Relaxed structures: ZrCl4

Hydrostatic pressure was applied to ZrCl4. The atoms and the lattice relaxed at each pressure.

ZrCl4 (P2/c), at 2 GPa, relaxed in r2SCAN+D3(BJ) (VASP):
{"group": "P2/c", "cell": {"a": 6.085, "b": 7.055, "c": 6.084, "beta": 109.46}, "sites": [["Cl", "4g", 0.2407, 0.114, 0.9974], ["Cl", "4g", 0.263, 0.3786, 0.4985], ["Zr", "2e", 0, 0.1723, 0.25]]}

ZrCl4 (P2/c), at 2 GPa, relaxed in PBE+D3(BJ) (VASP):
{"group": "P2/c", "cell": {"a": 6.08, "b": 7.068, "c": 6.066, "beta": 109.23}, "sites": [["Cl", "4g", 0.2413, 0.114, 0.9963], ["Cl", "4g", 0.2632, 0.3784, 0.4988], ["Zr", "2e", 0, 0.1725, 0.25]]}

ZrCl4 (P2/c), at 2 GPa, relaxed in LDA (SIESTA):
{"group": "P2/c", "cell": {"a": 5.921, "b": 6.872, "c": 5.927, "beta": 109.04}, "sites": [["Cl", "4g", 0.2462, 0.1158, 0.9935], ["Cl", "4g", 0.2673, 0.3833, 0.5058], ["Zr", "2e", 0, 0.1743, 0.25]]}

ZrCl4 (P2/c), at 4 GPa, relaxed in r2SCAN+D3(BJ) (VASP):
{"group": "P2/c", "cell": {"a": 5.955, "b": 6.896, "c": 5.988, "beta": 109.33}, "sites": [["Cl", "4g", 0.2467, 0.1164, 0.9956], ["Cl", "4g", 0.2656, 0.3837, 0.5064], ["Zr", "2e", 0, 0.175, 0.25]]}

ZrCl4 (P2/c), at 4 GPa, relaxed in PBE+D3(BJ) (VASP):
{"group": "P2/c", "cell": {"a": 5.941, "b": 6.894, "c": 5.966, "beta": 109.12}, "sites": [["Cl", "4g", 0.2477, 0.1166, 0.9945], ["Cl", "4g", 0.266, 0.384, 0.5074], ["Zr", "2e", 0, 0.1754, 0.25]]}

ZrCl4 (P2/c), at 4 GPa, relaxed in LDA (SIESTA):
{"group": "P2/c", "cell": {"a": 5.811, "b": 6.737, "c": 5.845, "beta": 108.75}, "sites": [["Cl", "4g", 0.2514, 0.1179, 0.9914], ["Cl", "4g", 0.269, 0.3872, 0.5129], ["Zr", "2e", 0, 0.1766, 0.25]]}

ZrCl4 (P2/c), at 8 GPa, relaxed in r2SCAN+D3(BJ) (VASP):
{"group": "P2/c", "cell": {"a": 5.787, "b": 6.684, "c": 5.849, "beta": 108.91}, "sites": [["Cl", "4g", 0.2541, 0.1189, 0.9925], ["Cl", "4g", 0.2685, 0.3897, 0.5174], ["Zr", "2e", 0, 0.179, 0.25]]}

ZrCl4 (P2/c), at 8 GPa, relaxed in PBE+D3(BJ) (VASP):
{"group": "P2/c", "cell": {"a": 5.766, "b": 6.667, "c": 5.822, "beta": 108.67}, "sites": [["Cl", "4g", 0.2555, 0.1192, 0.9912], ["Cl", "4g", 0.2691, 0.3903, 0.5192], ["Zr", "2e", 0, 0.1796, 0.25]]}

ZrCl4 (P2/c), at 8 GPa, relaxed in LDA (SIESTA):
{"group": "P2/c", "cell": {"a": 5.667, "b": 6.543, "c": 5.727, "beta": 108.14}, "sites": [["Cl", "4g", 0.2579, 0.1198, 0.988], ["Cl", "4g", 0.2713, 0.3923, 0.5233], ["Zr", "2e", 0, 0.1807, 0.25]]}
